Li2CdTi6C3 (Cm)

Li2CdTi6C3 was modelled from MgTi2C (R3m) by replacing Mg by Li, then replacing 33.3% of the Li by Cd in an ordered pattern.

Structure relaxed by PBEsol in our DFT code. Relaxed separately: the hybrid HSE06 (our DFT code) and the machine-learned potential PET-OMat-S.

Computing times, on virtual CPUs of a shared AMD EPYC server
Method | k-points | One run
PBEsol (our DFT code) | 7×7×4 | 2.3 min on 1 CPU
r2SCAN (our DFT code) | 7×7×4 | 1.8 min on 2 CPUs
HSE06 (our DFT code) | 7×7×4 | 3.3 min on 12 CPUs
PET-OMat-S | n/a | under 1 s on 1 CPU
One run is the wall time to compute the 12-atom cell from scratch, at fixed geometry with those k-points, plus any analysis of its bands, orbitals and charges, which differs between methods.

The formation energy's elemental references include diamond-cubic C. HSE06 tends to make a metal's bands too wide and its moments too large, so a GGA is often nearer to measurement. The density of states is a broadened average over interpolated bands, and can be 20% or more from the value at the Fermi level itself. The spins were started parallel, and another order may lie lower.

The crystal is monoclinic (Cm). Its primitive cell in POSCAR format:
Li2CdTi6C3
1.0
0.0025 -5.2473 -0.0188
-4.548 2.6258 0.0377
1.5612 -0.9014 -7.3265
C Cd Li Ti
3 1 2 6
Direct
0 0.8312 0.4963
0.3336 0.5006 0.5024
0.6664 0.1669 0.5024
0 0.0006 0.9999
0.3339 0.6683 0.9985
0.6661 0.3344 0.9985
0.3288 0.8873 0.6546
0.6712 0.5585 0.6546
0 0.2167 0.6558
0 0.4398 0.3466
0.3328 0.1147 0.3466
0.6672 0.7818 0.3466

At 0 K, PBEsol finds no imaginary vibration at the zone centre. Its PBEsol energy of mixing from LiTi2C and CdTi2C in the R3m structure is −26 meV/atom.

Property | PBEsol | HSE06 | PET-OMat-S
Formation energy (eV/atom) | −0.489 | −0.541 | −0.476
Spin moment per atom (μB) | 0.06 | 0.11 | n/a
Volume per atom (Å³) | 14.54 | 14.79 | 15.00
Bulk modulus (GPa) | 89 | n/a | 80
Density of states within 0.4 eV of E_F (states/eV per atom) | 0.70 | 0.39 | n/a
Shear modulus (GPa) | 26 | n/a | 38

It has no band gap in PBEsol, and the states at the Fermi level are mainly Ti d. It has none in HSE06 either. GAM in the program VASP disagrees on the formation energy, giving −0.084 eV/atom.